Computed properties of InAl3B4N8 (Pmm2)

InAl3B4N8 was built from GaAl3B4N8 (Pmm2; itself made from BN by substitution) by replacing Ga by In.

How was it computed?
VASP relaxed the cell in PBE+D3(BJ), with PBE PAW potentials (B, N, Al, In_d), a 520 eV cutoff, Gaussian smearing of 0.1 eV. That geometry also served for the hybrid HSE06@PBE (GPAW) and r2SCAN+D3(BJ) (GPAW).

Computing times, on virtual CPUs of a shared server
Method | k-points | One run
PBE+D3(BJ) (VASP) | 11×5×3 | not given
r2SCAN+D3(BJ) (GPAW) | 11×5×3 | 16 min on 8 CPUs
HSE06@PBE (GPAW) | 6×3×2 | 5.3 min on 4 CPUs
One run is the wall time to compute the 16-atom cell from scratch, at fixed geometry with those k-points, plus any analysis of its bands, orbitals and charges, which differs between methods.

A machine-learned potential finds that this structure, once disturbed, distorts and gains at least 386 meV per atom.

Where are the atoms?
The crystal is orthorhombic (Pmm2). Its primitive cell in fractional coordinates:
a, b, c = 2.845, 6.012, 10.338 Å; α, β, γ = 90°, 90°, 90°
B 0 0 0.9776
B 0.5 0 0.2022
B 0 0 0.4297
B 0 0.5 0.7203
N 0.5 0 0.9046
N 0.5 0.5 0.102
N 0 0 0.1283
N 0 0.5 0.41
N 0.5 0 0.3513
N 0.5 0.5 0.6617
N 0 0 0.5757
N 0 0.5 0.8514
Al 0.5 0.5 0.9416
Al 0.5 0.5 0.495
Al 0.5 0 0.6894
In 0 0.5 0.2259

Al has 3 N at 1.66 to 2.22 Å; In has 3 N at 1.90 to 1.91 Å; B has 3 N at 1.36 to 1.64 Å.

What does the calculation predict?
Property | Method and value
Band gap (eV) | PBE+D3(BJ) gives 0.42, HSE06@PBE gives 1.75, r2SCAN+D3(BJ) gives 0.79
Formation energy (eV/atom) | PBE+D3(BJ) gives −0.428
Volume per atom (Å³) | PBE+D3(BJ) gives 11.05
Harmonic-mean electron mass (m_e) | PBE+D3(BJ) gives 0.559

In PBE+D3(BJ) the gap is direct; the valence edge is mainly N p; the conduction edge is mainly N s and N p.